TaNbSi2C4 (P3m1)

This crystal was built from TaSiC2 (P63mc; itself made from SiC by substitution) by making a 1 + 1 superlattice of Ta and Nb (0001) planes (on the ordered crystal's own axes).

Method
PBEsol: plane-wave DFT (GPAW), gave the structure
PET-OMAD-S: machine-learned potential, relaxed for itself

Computing times, on virtual CPUs of a shared server
Method | k-points | One run
PBEsol (GPAW) | 14×14×4 | 3.4 min on 2 CPUs
rSCAN (VASP) | 14×14×4 | not given
PET-OMAD-S | n/a | under 1 s on 1 CPU
One run is the wall time to compute the 8-atom cell from scratch, at fixed geometry with those k-points, plus any analysis of its bands, orbitals and charges, which differs between methods.

The density of states is a broadened average over interpolated bands, and can be 20% or more from the value at the Fermi level itself. The formation energy's elemental references include diamond-cubic C.

Structure
The crystal is trigonal (P3m1). Its primitive cell in extended XYZ format, in Å:
8
Lattice="3.2043 0 0 -1.6022 2.775 0 0 0 10.962" pbc="T T T"
C 0 1.85 8.364
C 1.602 0.925 2.882
C 0 0 5.335
C 0 0 10.819
Si 0 1.85 10.312
Si 1.602 0.925 4.84
Nb 0 0 7.516
Ta 0 0 2.024

Properties
Formation energy (eV/atom): PBEsol gives 0.130, PET-OMAD-S gives 0.096
Volume per atom (Å³): PBEsol gives 12.18, PET-OMAD-S gives 12.22
Bulk modulus (GPa): PET-OMAD-S gives 196
Density of states within 0.4 eV of E_F (states/eV per atom): PBEsol gives 0.37

It has no band gap in PBEsol, and the states at the Fermi level are mainly Nb d and Ta d.

Stability
At 0 K, PET-OMAD-S finds no imaginary vibration in a supercell of 32 atoms. In PBEsol it is unstable against its elements.